Relaxed structures: InAlN2

Biaxial strain was applied to InAlN2 in the (0001) plane. Positive strain is tensile. Indices refer to the conventional cell of the ordered crystal (R-3m). The atoms and the rest of the lattice relaxed, so that the only stress is the imposed one.

InAlN2 (R-3m), relaxed in r2SCAN (VASP):
{"group": "R-3m", "cell": {"a": 3.076, "c": 15.289}, "sites": [["Al", "3a", 0, 0, 0], ["In", "3b", 0, 0, 0.5], ["N", "6c", 0, 0, 0.2611]]}

InAlN2 (R-3m), +1.2% biaxial strain in the (0001) plane, relaxed in r2SCAN (VASP):
{"group": "R-3m", "cell": {"a": 3.113, "c": 15.221}, "sites": [["Al", "3a", 0, 0, 0], ["In", "3b", 0, 0, 0.5], ["N", "6c", 0, 0, 0.261]]}

InAlN2 (R-3m), +1.2% biaxial strain in the (0001) plane, relaxed in PBEsol (Quantum ESPRESSO):
{"group": "R-3m", "cell": {"a": 3.111, "c": 15.181}, "sites": [["Al", "3a", 0, 0, 0], ["In", "3b", 0, 0, 0.5], ["N", "6c", 0, 0, 0.2607]]}

InAlN2 (R-3m), +2.4% biaxial strain in the (0001) plane, relaxed in r2SCAN (VASP):
{"group": "R-3m", "cell": {"a": 3.15, "c": 15.155}, "sites": [["Al", "3a", 0, 0, 0], ["In", "3b", 0, 0, 0.5], ["N", "6c", 0, 0, 0.2608]]}

InAlN2 (R-3m), +2.4% biaxial strain in the (0001) plane, relaxed in PBEsol (Quantum ESPRESSO):
{"group": "R-3m", "cell": {"a": 3.148, "c": 15.11}, "sites": [["Al", "3a", 0, 0, 0], ["In", "3b", 0, 0, 0.5], ["N", "6c", 0, 0, 0.2606]]}

InAlN2 (R-3m), +3.6% biaxial strain in the (0001) plane, relaxed in r2SCAN (VASP):
{"group": "R-3m", "cell": {"a": 3.187, "c": 15.09}, "sites": [["Al", "3a", 0, 0, 0], ["In", "3b", 0, 0, 0.5], ["N", "6c", 0, 0, 0.2607]]}

InAlN2 (R-3m), +3.6% biaxial strain in the (0001) plane, relaxed in PBEsol (Quantum ESPRESSO):
{"group": "R-3m", "cell": {"a": 3.184, "c": 15.039}, "sites": [["Al", "3a", 0, 0, 0], ["In", "3b", 0, 0, 0.5], ["N", "6c", 0, 0, 0.2605]]}

InAlN2 (R-3m), +3.6% biaxial strain in the (0001) plane, relaxed in LDA (VASP):
{"group": "R-3m", "cell": {"a": 3.163, "c": 14.942}, "sites": [["Al", "3a", 0, 0, 0], ["In", "3b", 0, 0, 0.5], ["N", "6c", 0, 0, 0.2606]]}

InAlN2 (R-3m), +3.6% biaxial strain in the (0001) plane, other dimensions held, relaxed in r2SCAN (VASP):
{"group": "R-3m", "cell": {"a": 3.187, "c": 15.289}, "sites": [["Al", "3a", 0, 0, 0], ["In", "3b", 0, 0, 0.5], ["N", "6c", 0, 0, 0.2607]]}

InAlN2 (R-3m), +3.6% biaxial strain in the (0001) plane, other dimensions held, relaxed in PBEsol (Quantum ESPRESSO):
{"group": "R-3m", "cell": {"a": 3.184, "c": 15.253}, "sites": [["Al", "3a", 0, 0, 0], ["In", "3b", 0, 0, 0.5], ["N", "6c", 0, 0, 0.2605]]}
